GaGe2P (I-42d)

This crystal was built from GaGe2Sb (I-42d) by replacing Sb by P.

The DFT code relaxed the cell in r2SCAN, with the DFT code's soft PAW datasets, plane waves to 500 eV, Gaussian smearing of 0.1 eV. That geometry also served for the hybrid HSE06. A copy was also relaxed with PBEsol.

Computing times, on virtual CPUs of a shared Intel Xeon server
Method | k-points | One run
r2SCAN | 8×8×8 | 1.9 min on 1 CPU
PBEsol | 8×8×8 | 79 s on 1 CPU
r2SCAN+SOC | 8×8×8 | 3.7 min on 2 CPUs
HSE12 | 5×5×5 | 2.5 min on 2 CPUs
HSE06 | 8×8×8 | 1.7 min on 12 CPUs
One run is the wall time to compute the 8-atom cell from scratch, at fixed geometry with those k-points, plus any analysis of its bands, orbitals and charges, which differs between methods.

The formation energy's elemental references include orthorhombic P. For the thermal conductivity, force constants were fitted to randomly displaced supercells, with k-meshes of their own, for the phonons' Boltzmann equation with three-phonon, four-phonon and isotope scattering. The crystal is perfect, ordered and at its 0 K volume, and conduction and scattering by electrons are left out. With r2SCAN or PBEsol, half of about 90 measured crystals came within a fifth and nine in ten within a factor of 2, not counting the softest and most anharmonic, for which no value is given. A learned potential lacks long-range dipole forces, and is typically 10 to 25% from DFT.

The crystal is tetragonal (I-42d). Its primitive cell in POSCAR format:
GaGe2P
1.0
-2.7969 2.7969 5.5438
2.7969 -2.7969 5.5438
2.7969 2.7969 -5.5438
Ga Ge P
2 4 2
Direct
0.75 0.25 0.5
0 0 0
0.6167 0.625 0.4917
0.375 0.8667 0.9917
0.1333 0.125 0.5083
0.875 0.3833 0.0083
0.25 0.75 0.5
0.5 0.5 0

Band gap (eV): r2SCAN gives 0.70, HSE06 gives 1.05, PBEsol gives 0.40
Formation energy (eV/atom): r2SCAN gives −0.074, PBEsol gives −0.045
Volume per atom (Å³): r2SCAN gives 21.68, PBEsol gives 21.60
Mean lattice thermal conductivity at 300 K (W/(m K)): r2SCAN gives 28.2, PBEsol gives 23.2

In r2SCAN the gap is indirect; the valence edge is mainly Ge p, Ga p and P p.

At 0 K, r2SCAN finds no imaginary vibration at the zone centre.